Relaxed structures: In2Al2SbAs3

In In2Al2SbAs3, a fraction x of the Al atoms was replaced by Ga. Every composition used one cell of 8 atoms with 2 of these sites, and the atoms and the lattice relaxed.

In2Al2SbAs3 (Cm), relaxed in rev-vdW-DF2 (VASP):
{"group": "Cm", "cell": {"a": 14.089, "b": 4.279, "c": 7.407, "beta": 99.77}, "sites": [["Al", "2a", 0.0002, 0.5, 0.5042], ["Al", "2a", 0.2423, 0, 0.7287], ["As", "2a", 0.06, 0.5, 0.206], ["As", "2a", 0.0633, 0, 0.666], ["As", "2a", 0.3213, 0, 0.4565], ["In", "2a", 0.0075, 0, 0.9972], ["In", "2a", 0.251, 0.5, 0.2692], ["Sb", "2a", 0.3044, 0.5, 0.9223]]}

In2Al2SbAs3 (Cm), relaxed in r2SCAN+SOC (our DFT code):
{"group": "Cm", "cell": {"a": 14.008, "b": 4.253, "c": 7.365, "beta": 99.75}, "sites": [["Al", "2a", 0.0002, 0.5, 0.5039], ["Al", "2a", 0.2423, 0, 0.7283], ["As", "2a", 0.0602, 0.5, 0.206], ["As", "2a", 0.0632, 0, 0.6667], ["As", "2a", 0.3212, 0, 0.456], ["In", "2a", 0.0075, 0, 0.9978], ["In", "2a", 0.2509, 0.5, 0.2691], ["Sb", "2a", 0.3045, 0.5, 0.9222]]}

In2Al2SbAs3 (Cm), relaxed in HSEsol+SOC (our DFT code):
{"group": "Cm", "cell": {"a": 13.9, "b": 4.219, "c": 7.297, "beta": 99.8}, "sites": [["Al", "2a", 0.0001, 0.5, 0.5034], ["Al", "2a", 0.2424, 0, 0.7294], ["As", "2a", 0.0603, 0.5, 0.2045], ["As", "2a", 0.063, 0, 0.6672], ["As", "2a", 0.3207, 0, 0.4552], ["In", "2a", 0.0076, 0, 0.9975], ["In", "2a", 0.2508, 0.5, 0.2693], ["Sb", "2a", 0.3051, 0.5, 0.9236]]}

In2AlGaSbAs3 (Cm), relaxed in r2SCAN (our DFT code):
{"group": "Cm", "cell": {"a": 14.006, "b": 4.254, "c": 7.376, "beta": 99.68}, "sites": [["Al", "2a", 0.2427, 0, 0.728], ["As", "2a", 0.0603, 0.5, 0.2061], ["As", "2a", 0.0637, 0, 0.6681], ["As", "2a", 0.3208, 0, 0.4549], ["Ga", "2a", 0.4999, 0, 0.5039], ["In", "2a", 0.0074, 0, 0.9983], ["In", "2a", 0.251, 0.5, 0.2688], ["Sb", "2a", 0.3042, 0.5, 0.9218]]}

In2AlGaSbAs3 (Cm), relaxed in PBEsol (our DFT code):
{"group": "Cm", "cell": {"a": 13.972, "b": 4.242, "c": 7.352, "beta": 99.71}, "sites": [["Al", "2a", 0.2426, 0, 0.7282], ["As", "2a", 0.0603, 0.5, 0.2057], ["As", "2a", 0.0633, 0, 0.6678], ["As", "2a", 0.3208, 0, 0.4546], ["Ga", "2a", 0, 0.5, 0.504], ["In", "2a", 0.0077, 0, 0.998], ["In", "2a", 0.2508, 0.5, 0.269], ["Sb", "2a", 0.3046, 0.5, 0.9227]]}

In2AlGaSbAs3 (Cm), relaxed in rev-vdW-DF2 (VASP):
{"group": "Cm", "cell": {"a": 14.098, "b": 4.284, "c": 7.426, "beta": 99.7}, "sites": [["Al", "2a", 0.2428, 0, 0.7281], ["As", "2a", 0.0601, 0.5, 0.206], ["As", "2a", 0.0639, 0, 0.6682], ["As", "2a", 0.3206, 0, 0.455], ["Ga", "2a", 0.5, 0, 0.5045], ["In", "2a", 0.0075, 0, 0.9981], ["In", "2a", 0.2509, 0.5, 0.2683], ["Sb", "2a", 0.3043, 0.5, 0.9218]]}

In2AlGaSbAs3 (Cm), relaxed in r2SCAN+SOC (our DFT code):
{"group": "Cm", "cell": {"a": 14.004, "b": 4.253, "c": 7.375, "beta": 99.68}, "sites": [["Al", "2a", 0.2427, 0, 0.728], ["As", "2a", 0.0603, 0.5, 0.206], ["As", "2a", 0.0636, 0, 0.6682], ["As", "2a", 0.3207, 0, 0.4549], ["Ga", "2a", 0.4999, 0, 0.5039], ["In", "2a", 0.0074, 0, 0.9984], ["In", "2a", 0.251, 0.5, 0.2688], ["Sb", "2a", 0.3043, 0.5, 0.9219]]}

In2AlGaSbAs3 (Cm), relaxed in SCAN+rVV10 (VASP):
{"group": "Cm", "cell": {"a": 13.935, "b": 4.24, "c": 7.338, "beta": 99.68}, "sites": [["Al", "2a", 0.2422, 0, 0.7299], ["As", "2a", 0.0606, 0.5, 0.2037], ["As", "2a", 0.0632, 0, 0.6663], ["As", "2a", 0.3204, 0, 0.4565], ["Ga", "2a", 0.4999, 0, 0.5012], ["In", "2a", 0.0077, 0, 0.9967], ["In", "2a", 0.2514, 0.5, 0.2712], ["Sb", "2a", 0.3045, 0.5, 0.9245]]}

In2AlGaSbAs3 (Cm), relaxed in HSE06 (our DFT code):
{"group": "Cm", "cell": {"a": 14.017, "b": 4.254, "c": 7.377, "beta": 99.67}, "sites": [["Al", "2a", 0.2429, 0, 0.7286], ["As", "2a", 0.0604, 0.5, 0.2052], ["As", "2a", 0.0637, 0, 0.6688], ["As", "2a", 0.3204, 0, 0.4545], ["Ga", "2a", 0, 0.5, 0.5039], ["In", "2a", 0.0073, 0, 0.9983], ["In", "2a", 0.2508, 0.5, 0.2685], ["Sb", "2a", 0.3045, 0.5, 0.9222]]}

In2AlGaSbAs3 (Cm), relaxed in HSEsol+SOC (our DFT code):
{"group": "Cm", "cell": {"a": 13.889, "b": 4.215, "c": 7.305, "beta": 99.7}, "sites": [["Al", "2a", 0.2427, 0, 0.7286], ["As", "2a", 0.0604, 0.5, 0.2052], ["As", "2a", 0.0631, 0, 0.6683], ["As", "2a", 0.3206, 0, 0.4541], ["Ga", "2a", 0.4999, 0, 0.5037], ["In", "2a", 0.0075, 0, 0.9983], ["In", "2a", 0.2508, 0.5, 0.2688], ["Sb", "2a", 0.3048, 0.5, 0.9231]]}

In2Ga2SbAs3 (Cm), relaxed in r2SCAN (our DFT code):
{"group": "Cm", "cell": {"a": 13.996, "b": 4.245, "c": 7.379, "beta": 99.68}, "sites": [["As", "2a", 0.0598, 0.5, 0.2066], ["As", "2a", 0.0641, 0, 0.6691], ["As", "2a", 0.3206, 0, 0.4541], ["Ga", "2a", 0.0001, 0.5, 0.5049], ["Ga", "2a", 0.2432, 0, 0.7283], ["In", "2a", 0.0074, 0, 0.9983], ["In", "2a", 0.2506, 0.5, 0.268], ["Sb", "2a", 0.3041, 0.5, 0.9206]]}

In2Ga2SbAs3 (Cm), relaxed in PBEsol (our DFT code):
{"group": "Cm", "cell": {"a": 13.958, "b": 4.232, "c": 7.355, "beta": 99.71}, "sites": [["As", "2a", 0.0598, 0.5, 0.2064], ["As", "2a", 0.064, 0, 0.6691], ["As", "2a", 0.3205, 0, 0.454], ["Ga", "2a", 0.0001, 0.5, 0.5052], ["Ga", "2a", 0.2431, 0, 0.7283], ["In", "2a", 0.0076, 0, 0.9981], ["In", "2a", 0.2505, 0.5, 0.2678], ["Sb", "2a", 0.3044, 0.5, 0.921]]}

In2Ga2SbAs3 (Cm), relaxed in r2SCAN+SOC (our DFT code):
{"group": "Cm", "cell": {"a": 13.998, "b": 4.244, "c": 7.38, "beta": 99.68}, "sites": [["As", "2a", 0.0599, 0.5, 0.2066], ["As", "2a", 0.064, 0, 0.6692], ["As", "2a", 0.3206, 0, 0.4541], ["Ga", "2a", 0.0002, 0.5, 0.5049], ["Ga", "2a", 0.2431, 0, 0.7282], ["In", "2a", 0.0075, 0, 0.9983], ["In", "2a", 0.2505, 0.5, 0.2679], ["Sb", "2a", 0.3042, 0.5, 0.9207]]}

In2Ga2SbAs3 (Cm), relaxed in HSE06 (our DFT code):
{"group": "Cm", "cell": {"a": 14.015, "b": 4.248, "c": 7.382, "beta": 99.69}, "sites": [["As", "2a", 0.0601, 0.5, 0.2056], ["As", "2a", 0.0639, 0, 0.6697], ["As", "2a", 0.3202, 0, 0.4535], ["Ga", "2a", 0.0001, 0.5, 0.5045], ["Ga", "2a", 0.2433, 0, 0.7291], ["In", "2a", 0.0073, 0, 0.9984], ["In", "2a", 0.2506, 0.5, 0.2678], ["Sb", "2a", 0.3045, 0.5, 0.9214]]}

In2Ga2SbAs3 (Cm), relaxed in HSEsol+SOC (our DFT code):
{"group": "Cm", "cell": {"a": 13.871, "b": 4.205, "c": 7.306, "beta": 99.7}, "sites": [["As", "2a", 0.06, 0.5, 0.2058], ["As", "2a", 0.0638, 0, 0.6695], ["As", "2a", 0.3203, 0, 0.4535], ["Ga", "2a", 0.0001, 0.5, 0.5049], ["Ga", "2a", 0.2432, 0, 0.7289], ["In", "2a", 0.0075, 0, 0.9983], ["In", "2a", 0.2505, 0.5, 0.2677], ["Sb", "2a", 0.3046, 0.5, 0.9215]]}
